Relaxed structures: BiSbSe2Te

The amount of P in BiSbSe2Te was varied, by putting it in place of one Se atom (next to 1 Bi and 2 Sb) in cells of 40, 20 and 10 atoms. In each cell the atoms and the lattice relaxed.

P substituting for Se (next to 1 Bi and 2 Sb) in BiSbSe2Te (P2/m), 6.25% P, relaxed in PBE+D3(BJ) (VASP):
40
Lattice="4.8211 0 9.6006 -7.2229 8.2734 -0.0053 -7.2229 -8.2734 -0.0053" pbc="T T T"
Te -7.224 -4.133 0.01
Te -10.819 -2.087 0.014
Te -3.596 -2.05 0.019
Te -7.225 -0.003 0.012
Te -0.002 -0.003 0.015
Te -10.847 2.068 0.005
Te -3.593 2.068 0.011
Te -7.225 4.14 0.012
Sb -4.815 -4.107 1.994
Sb -12.038 -0.03 1.989
Sb -4.814 0.017 2.038
Sb -4.814 4.12 2.038
Bi -8.457 -2.064 2.143
Bi -1.234 -2.073 2.148
Bi -8.495 2.068 2.107
Bi -1.189 2.068 2.149
Se -5.939 -6.205 3.557
Se -5.956 -2.057 3.561
Se -5.956 2.068 3.554
Se -5.956 6.194 3.561
Se -2.524 -4.148 3.665
Se -9.747 0.011 3.659
Se -2.51 0.001 3.663
Se -2.51 4.135 3.663
Se -7.106 -4.155 5.941
Se 0.117 0.018 5.946
P -3.669 -6.205 5.961
Se -3.647 -2.09 6.036
Se -7.127 -0.002 5.959
Se -7.127 4.139 5.959
Se -3.647 6.227 6.036
Se -3.677 2.068 6.081
Sb -4.748 -4.26 7.402
Sb 2.474 0.123 7.407
Bi -8.541 2.068 7.4
Bi -8.377 -2.074 7.508
Bi -1.154 -2.063 7.514
Bi -1.166 2.068 7.525
Sb -4.837 -0.009 7.571
Sb -4.837 4.146 7.571

P substituting for Se (next to 1 Bi and 2 Sb) in BiSbSe2Te (P2/m), 12.5% P, relaxed in PBE+D3(BJ) (VASP):
20
Lattice="0 -8.2042 0 7.1569 -4.1021 0.0011 -2.3851 4.1021 9.5935" pbc="T T T"
Te 3.617 -10.255 0.029
Te -0.009 -8.175 0.034
Te 3.584 -6.153 0.031
Te -0.009 -4.131 0.034
Sb 2.392 -8.186 2.009
Sb 2.392 -4.12 2.009
Bi 5.93 -6.153 2.107
Bi 5.95 -10.255 2.258
Se 1.296 -6.153 3.642
Se 1.267 -2.051 3.574
Se 4.663 -8.175 3.729
Se 4.663 -4.131 3.729
Se 0.082 -4.123 5.914
Se 0.082 0.021 5.914
P 3.506 -6.153 5.984
Se 3.54 -2.051 5.983
Sb 2.413 -4.179 7.405
Bi -1.265 -2.051 7.4
Sb 2.413 0.077 7.405
Bi -1.174 2.051 7.568

P substituting for Se (next to 1 Bi and 2 Sb) in BiSbSe2Te (P2/m), 25% P, relaxed in PBE+D3(BJ) (VASP):
10
Lattice="0 -4.0744 0 -7.1398 0 0.0657 2.4666 0 -9.5245" pbc="T T T"
Te -1.067 -2.037 -9.449
Te -4.689 0 -9.395
Sb -2.273 0 -7.503
Bi 1.247 -2.037 -7.3
Se -3.365 -2.037 -5.852
Se -0.031 0 -5.737
P -1.257 -2.037 -3.605
Se -4.703 0 -3.622
Sb -2.313 0 -2.264
Bi -6.017 -2.037 -2.059
